Trigonal Ta2SSe3 from first principles

This crystal was derived from Ta2SSe3 (Pm; itself made from TaSe2 by substitution) by rearranging the S and Se atoms into a pattern of space group R3m.

Method
GPAW relaxed the cell in PBE+D3(BJ), with GPAW's PBE PAW data sets, plane waves to 450 eV, Gaussian smearing of 0.1 eV, D3(BJ) dispersion.

Computing times, on virtual CPUs of a shared server
Method | k-points | One run
PBE+D3(BJ) (GPAW) | 6×6×6 | 4.8 min on 6 CPUs
TPSS (VASP) | 6×6×6 | not given
One run is the wall time to compute the 12-atom cell from scratch, at fixed geometry with those k-points, plus any analysis of its bands, orbitals and charges, which differs between methods.

The density of states is a broadened average over interpolated bands, and can be 20% or more from the value at the Fermi level itself. The orbitals' densities at the program's own Fermi level add up to more than the PBE+D3(BJ) density of states. Two such values in three are over 10% too low, and some by half. The formation energy's elemental references include the S8 molecule. The k-mesh alone can make changes of about 3% in the density of states, so its trend here is hardly resolved. A review of the runs doubts the density of states, as the average over energy may be far from the value at the Fermi level itself, and can even change the other way.

Structure
data_Ta2SSe3
_symmetry_space_group_name_H-M 'R3m'
_symmetry_Int_Tables_number 160
_cell_length_a 6.788
_cell_length_b 6.788
_cell_length_c 18.563
_cell_angle_alpha 90
_cell_angle_beta 90
_cell_angle_gamma 120
loop_
_atom_site_label
_atom_site_fract_x
_atom_site_fract_y
_atom_site_fract_z
S1 0 0 0.4153
Se1 0.3336 0.1668 0.0873
Se2 0.002 0.501 0.2398
S2 0 0 0.2456
Ta1 0.161 0.322 0.3303
Ta2 0 0 0.9963

Properties
Property | PBE+D3(BJ)
Formation energy (eV/atom) | −0.909
Volume per atom (Å³) | 20.57
Density of states within 0.4 eV of E_F (states/eV per atom) | 0.62

It has no band gap in PBE+D3(BJ), and the states at the Fermi level are mainly Ta d.